Relaxed structures: K2TaNbO6

In K2TaNbO6, every Nb atom was replaced by V, Sb or Bi. Each began in the structure of K2TaNbO6, and the atoms and the lattice relaxed within its symmetry.

K2TaVO6 (P4/mmm), unstable to distortion according to a learned potential, relaxed in r2SCAN (VASP):
{"group": "P4/mmm", "cell": {"a": 3.919, "c": 7.763}, "sites": [["K", "2h", 0.5, 0.5, 0.2618], ["O", "2e", 0, 0.5, 0.5], ["O", "2f", 0, 0.5, 0], ["O", "2g", 0, 0, 0.2594], ["Ta", "1a", 0, 0, 0], ["V", "1b", 0, 0, 0.5]]}

K2TaBiO6 (P4/mmm), unstable to distortion according to a learned potential, relaxed in r2SCAN (VASP):
{"group": "P4/mmm", "cell": {"a": 4.085, "c": 8.176}, "sites": [["Bi", "1b", 0, 0, 0.5], ["K", "2h", 0.5, 0.5, 0.2452], ["O", "2e", 0, 0.5, 0.5], ["O", "2f", 0, 0.5, 0], ["O", "2g", 0, 0, 0.2399], ["Ta", "1a", 0, 0, 0]]}

K2TaBiO6 (P4/mmm), held on the lattice of K2TaNbO6, relaxed in r2SCAN (VASP):
{"group": "P4/mmm", "cell": {"a": 3.996, "c": 7.993}, "sites": [["Bi", "1b", 0, 0, 0.5], ["K", "2h", 0.5, 0.5, 0.2454], ["O", "2e", 0, 0.5, 0.5], ["O", "2f", 0, 0.5, 0], ["O", "2g", 0, 0, 0.2427], ["Ta", "1a", 0, 0, 0]]}

K2TaBiO6 (P4/mmm), held on the lattice of K2TaNbO6, relaxed in PBEsol (VASP):
{"group": "P4/mmm", "cell": {"a": 3.988, "c": 7.976}, "sites": [["Bi", "1b", 0, 0, 0.5], ["K", "2h", 0.5, 0.5, 0.2454], ["O", "2e", 0, 0.5, 0.5], ["O", "2f", 0, 0.5, 0], ["O", "2g", 0, 0, 0.242], ["Ta", "1a", 0, 0, 0]]}
